Relaxed structures: TiTe2

In TiTe2, every Ti atom was replaced by Cr or Sn. Each began in the structure of TiTe2, and the atoms and the lattice relaxed within its symmetry.

TiTe2 (P63/mmc), relaxed in r2SCAN+rVV10 (our DFT code):
{"group": "P6_3/mmc", "cell": {"a": 3.763, "c": 13.378}, "sites": [["Te", "4f", "1/3", "2/3", 0.1195], ["Ti", "2b", 0, 0, 0.25]]}

TiTe2 (P63/mmc), relaxed in LDA (VASP):
{"group": "P6_3/mmc", "cell": {"a": 3.676, "c": 12.579}, "sites": [["Te", "4f", "1/3", "2/3", 0.1125], ["Ti", "2b", 0, 0, 0.25]]}

TiTe2 (P63/mmc), relaxed in vdW-DF3-opt2 (Quantum ESPRESSO):
{"group": "P6_3/mmc", "cell": {"a": 3.746, "c": 13.09}, "sites": [["Te", "4f", "1/3", "2/3", 0.1164], ["Ti", "2b", 0, 0, 0.25]]}

TiTe2 (P63/mmc), relaxed in r2SCAN+rVV10+SOC (our DFT code):
{"group": "P6_3/mmc", "cell": {"a": 3.763, "c": 13.371}, "sites": [["Te", "4f", "1/3", "2/3", 0.1194], ["Ti", "2b", 0, 0, 0.25]]}

CrTe2 (P63/mmc), not the ground state, relaxed in r2SCAN+rVV10 (our DFT code) (doubtful):
{"group": "P6_3/mmc", "cell": {"a": 3.474, "c": 14.161}, "sites": [["Cr", "2b", 0, 0, 0.25], ["Te", "4f", "1/3", "2/3", 0.131]]}

CrTe2 (P63/mmc), not the ground state, relaxed in rVV10 (our DFT code) (doubtful):
{"group": "P6_3/mmc", "cell": {"a": 3.537, "c": 14.077}, "sites": [["Cr", "2b", 0, 0, 0.25], ["Te", "4f", "1/3", "2/3", 0.1282]]}

CrTe2 (P63/mmc), not the ground state, relaxed in r2SCAN+rVV10+SOC (our DFT code) (doubtful):
{"group": "P6_3/mmc", "cell": {"a": 3.477, "c": 14.132}, "sites": [["Cr", "2b", 0, 0, 0.25], ["Te", "4f", "1/3", "2/3", 0.1307]]}

CrTe2 (P63/mmc), not the ground state, relaxed in LDA (SIESTA) (doubtful):
{"group": "P6_3/mmc", "cell": {"a": 3.431, "c": 13.765}, "sites": [["Cr", "2b", 0, 0, 0.25], ["Te", "4f", "1/3", "2/3", 0.1264]]}

SnTe2 (P63/mmc), unstable to distortion according to a learned potential, relaxed in r2SCAN+rVV10 (our DFT code):
{"group": "P6_3/mmc", "cell": {"a": 4.217, "c": 12.043}, "sites": [["Sn", "2b", 0, 0, 0.25], ["Te", "4f", "1/3", "2/3", 0.0941]]}

SnTe2 (P63/mmc), unstable to distortion according to a learned potential, relaxed in rVV10 (our DFT code):
{"group": "P6_3/mmc", "cell": {"a": 4.353, "c": 12.144}, "sites": [["Sn", "2b", 0, 0, 0.25], ["Te", "4f", "1/3", "2/3", 0.0927]]}

SnTe2 (P63/mmc), unstable to distortion according to a learned potential, relaxed in LDA (VASP):
{"group": "P6_3/mmc", "cell": {"a": 4.167, "c": 11.885}, "sites": [["Sn", "2b", 0, 0, 0.25], ["Te", "4f", "1/3", "2/3", 0.0919]]}

SnTe2 (P63/mmc), unstable to distortion according to a learned potential, relaxed in vdW-DF3-opt2 (Quantum ESPRESSO):
{"group": "P6_3/mmc", "cell": {"a": 4.247, "c": 12.038}, "sites": [["Sn", "2b", 0, 0, 0.25], ["Te", "4f", "1/3", "2/3", 0.093]]}

SnTe2 (P63/mmc), unstable to distortion according to a learned potential, relaxed in r2SCAN+rVV10+SOC (our DFT code):
{"group": "P6_3/mmc", "cell": {"a": 4.22, "c": 12.096}, "sites": [["Sn", "2b", 0, 0, 0.25], ["Te", "4f", "1/3", "2/3", 0.0944]]}

SnTe2 (P63/mmc), held on the lattice of TiTe2, relaxed in r2SCAN+rVV10 (our DFT code):
{"group": "P6_3/mmc", "cell": {"a": 3.763, "c": 13.376}, "sites": [["Sn", "2b", 0, 0, 0.25], ["Te", "4f", "1/3", "2/3", 0.0948]]}

SnTe2 (P63/mmc), held on the lattice of TiTe2, relaxed in rVV10 (our DFT code):
{"group": "P6_3/mmc", "cell": {"a": 3.812, "c": 13.362}, "sites": [["Sn", "2b", 0, 0, 0.25], ["Te", "4f", "1/3", "2/3", 0.0897]]}

SnTe2 (P63/mmc), held on the lattice of TiTe2, relaxed in r2SCAN+rVV10+SOC (our DFT code):
{"group": "P6_3/mmc", "cell": {"a": 3.763, "c": 13.367}, "sites": [["Sn", "2b", 0, 0, 0.25], ["Te", "4f", "1/3", "2/3", 0.0955]]}

SnTe2 (P63/mmc), held on the lattice of TiTe2, relaxed in LDA (SIESTA):
{"group": "P6_3/mmc", "cell": {"a": 3.698, "c": 12.8}, "sites": [["Sn", "2b", 0, 0, 0.25], ["Te", "4f", "1/3", "2/3", 0.0895]]}
